Relaxed structures: ScGaN2

In ScGaN2, every N atom was replaced by P, As or Sb. Each began in the structure of ScGaN2, and the atoms and the lattice relaxed within its symmetry.

ScGaN2 (P3m1), relaxed in PW91 (SIESTA):
{"group": "P3m1", "cell": {"a": 3.378, "c": 10.741}, "sites": [["Ga", "1b", "1/3", "2/3", 0.756], ["Ga", "1c", "2/3", "1/3", 0.995], ["N", "1b", "1/3", "2/3", 0.4366], ["N", "1b", "1/3", "2/3", 0.942], ["N", "1c", "2/3", "1/3", 0.1794], ["N", "1c", "2/3", "1/3", 0.7005], ["Sc", "1b", "1/3", "2/3", 0.2392], ["Sc", "1c", "2/3", "1/3", 0.5013]]}

ScGaP2 (P3m1), relaxed in PW91 (SIESTA):
{"group": "P3m1", "cell": {"a": 4.025, "c": 13.505}, "sites": [["Ga", "1b", "1/3", "2/3", 0.7584], ["Ga", "1c", "2/3", "1/3", 0.9944], ["P", "1b", "1/3", "2/3", 0.435], ["P", "1b", "1/3", "2/3", 0.9382], ["P", "1c", "2/3", "1/3", 0.1726], ["P", "1c", "2/3", "1/3", 0.6997], ["Sc", "1b", "1/3", "2/3", 0.2447], ["Sc", "1c", "2/3", "1/3", 0.507]]}

ScGaAs2 (P3m1), relaxed in PW91 (SIESTA):
{"group": "P3m1", "cell": {"a": 4.184, "c": 13.955}, "sites": [["As", "1b", "1/3", "2/3", 0.4353], ["As", "1b", "1/3", "2/3", 0.9386], ["As", "1c", "2/3", "1/3", 0.1756], ["As", "1c", "2/3", "1/3", 0.6972], ["Ga", "1b", "1/3", "2/3", 0.7573], ["Ga", "1c", "2/3", "1/3", 0.9959], ["Sc", "1b", "1/3", "2/3", 0.2455], ["Sc", "1c", "2/3", "1/3", 0.5047]]}

ScGaSb2 (P3m1), relaxed in PBEsol (VASP):
{"group": "P3m1", "cell": {"a": 4.391, "c": 15.133}, "sites": [["Ga", "1b", "1/3", "2/3", 0.7604], ["Ga", "1c", "2/3", "1/3", 0.993], ["Sb", "1b", "1/3", "2/3", 0.4336], ["Sb", "1b", "1/3", "2/3", 0.937], ["Sb", "1c", "2/3", "1/3", 0.1682], ["Sb", "1c", "2/3", "1/3", 0.7008], ["Sc", "1b", "1/3", "2/3", 0.2463], ["Sc", "1c", "2/3", "1/3", 0.5107]]}

ScGaSb2 (P3m1), relaxed in PW91 (SIESTA):
{"group": "P3m1", "cell": {"a": 4.495, "c": 15.22}, "sites": [["Ga", "1b", "1/3", "2/3", 0.7585], ["Ga", "1c", "2/3", "1/3", 0.9943], ["Sb", "1b", "1/3", "2/3", 0.4349], ["Sb", "1b", "1/3", "2/3", 0.9375], ["Sb", "1c", "2/3", "1/3", 0.1724], ["Sb", "1c", "2/3", "1/3", 0.6985], ["Sc", "1b", "1/3", "2/3", 0.2463], ["Sc", "1c", "2/3", "1/3", 0.5076]]}
